Relaxed structures: CdAl2SeTe3

In CdAl2SeTe3, a fraction x of the Al atoms was replaced by In. Every composition used one cell of 7 atoms with 2 of these sites, and the atoms and the lattice relaxed.

CdAl2SeTe3 (P1), relaxed in r2SCAN (our DFT code):
7
Lattice="-2.4213 5.6311 -0.0018 -2.5491 -1.2297 5.4914 7.1864 -0.0622 -0.1192" pbc="T T T"
Te 3.419 3.17 0.602
Se -0.063 1.658 2.119
Al -2.372 2.121 2.655
Te 3.46 -0.135 3.078
Al 1.043 0.474 3.913
Te -2.31 3.772 4.704
Cd 2.215 4.325 5.368

CdAl2SeTe3 (P1), relaxed in r2SCAN+D3(BJ)-ATM (our DFT code):
7
Lattice="-2.4093 5.5883 -0.0012 -2.5273 -1.2158 5.4523 7.1459 -0.0639 -0.1092" pbc="T T T"
Cd 4.734 5.514 -0.109
Te 3.381 3.149 0.612
Se -0.047 1.669 2.099
Al -2.355 2.106 2.634
Te 3.447 -0.151 3.048
Al 1.043 0.474 3.889
Te -2.289 3.736 4.688

CdAl2SeTe3 (P1), relaxed in MS0 (VASP):
7
Lattice="-2.4204 5.6309 -0.0003 -2.5512 -1.2295 5.4904 7.2056 -0.0529 -0.111" pbc="T T T"
Te 3.44 3.188 0.608
Se -0.065 1.647 2.12
Al -2.372 2.123 2.656
Te 3.474 -0.124 3.094
Al 1.048 0.481 3.92
Te -2.309 3.778 4.71
Cd 2.238 4.326 5.361

CdAl2SeTe3 (P1), relaxed in LDA (SIESTA):
7
Lattice="-2.3729 5.4679 -0.0027 -2.4707 -1.1831 5.3419 7.0748 -0.0467 -0.0622" pbc="T T T"
Cd -0.003 0 0.005
Te 3.291 3.127 0.653
Se 0.011 1.707 2.031
Al -2.316 2.062 2.573
Te 3.448 -0.205 2.969
Al 1.068 0.475 3.833
Te -2.221 3.627 4.669

CdAlInSeTe3 (P1), relaxed in PBEsol (our DFT code):
7
Lattice="-2.4004 5.5309 0.0153 -2.501 -1.18 5.3872 7.3266 0.0251 0.0302" pbc="T T T"
Te 3.458 3.295 0.841
Se -0.03 1.804 1.964
Al -2.338 2.103 2.603
Te 3.73 -0.151 3.03
In 1.168 0.524 3.933
Te -2.258 3.576 4.786
Cd 4.825 -1.154 5.414

CdAlInSeTe3 (P1), relaxed in r2SCAN+D3(BJ)-ATM (our DFT code):
7
Lattice="-2.4255 5.585 0.0152 -2.5255 -1.1911 5.4462 7.3683 0.0103 0.0132" pbc="T T T"
Te 3.514 3.291 0.825
Se -0.063 1.785 2.006
Al -2.359 2.123 2.632
Te 3.735 -0.125 3.082
In 1.163 0.522 3.966
Te -2.3 3.626 4.789
Cd 4.843 -1.18 5.456

CdAlInSeTe3 (P1), relaxed in MS0 (VASP):
7
Lattice="-2.4288 5.6265 0.0106 -2.5477 -1.2127 5.4772 7.4278 0.0318 0.0155" pbc="T T T"
Te 3.581 3.337 0.815
Se -0.075 1.762 2.027
Al -2.374 2.137 2.647
Te 3.766 -0.091 3.122
In 1.172 0.518 3.995
Te -2.314 3.666 4.801
Cd 2.452 4.437 5.484

CdAlInSeTe3 (P1), relaxed in LDA (SIESTA):
7
Lattice="-2.3934 5.4624 0.0204 -2.4714 -1.1506 5.333 7.2728 0.0108 0.0421" pbc="T T T"
Cd 0.002 0.011 0
Te 3.398 3.253 0.855
Se -0.01 1.827 1.933
Al -2.323 2.084 2.577
Te 3.711 -0.189 2.987
In 1.173 0.522 3.899
Te -2.241 3.518 4.774

CdIn2SeTe3 (P1), relaxed in MS0 (VASP):
7
Lattice="-2.4853 5.7473 0.0056 -2.6064 -1.2435 5.5897 7.5594 0.0152 -0.0059" pbc="T T T"
Te 3.58 3.461 0.699
Se 0.035 1.738 2.035
In 5.087 2.197 2.695
Te 3.765 -0.224 3.22
In 1.198 0.524 4.063
Te -2.383 3.835 4.973
Cd -5.07 4.494 5.584

CdIn2SeTe3 (P1), relaxed in LDA (SIESTA):
7
Lattice="-2.4409 5.5537 0.0135 -2.5093 -1.1718 5.4138 7.3951 0.002 0.0462" pbc="T T T"
Cd 0.005 0.009 0.006
Te 3.384 3.359 0.765
Se 0.125 1.824 1.926
In -2.385 2.123 2.612
Te 3.722 -0.314 3.072
In 1.2 0.523 3.95
Te -2.286 3.657 4.939
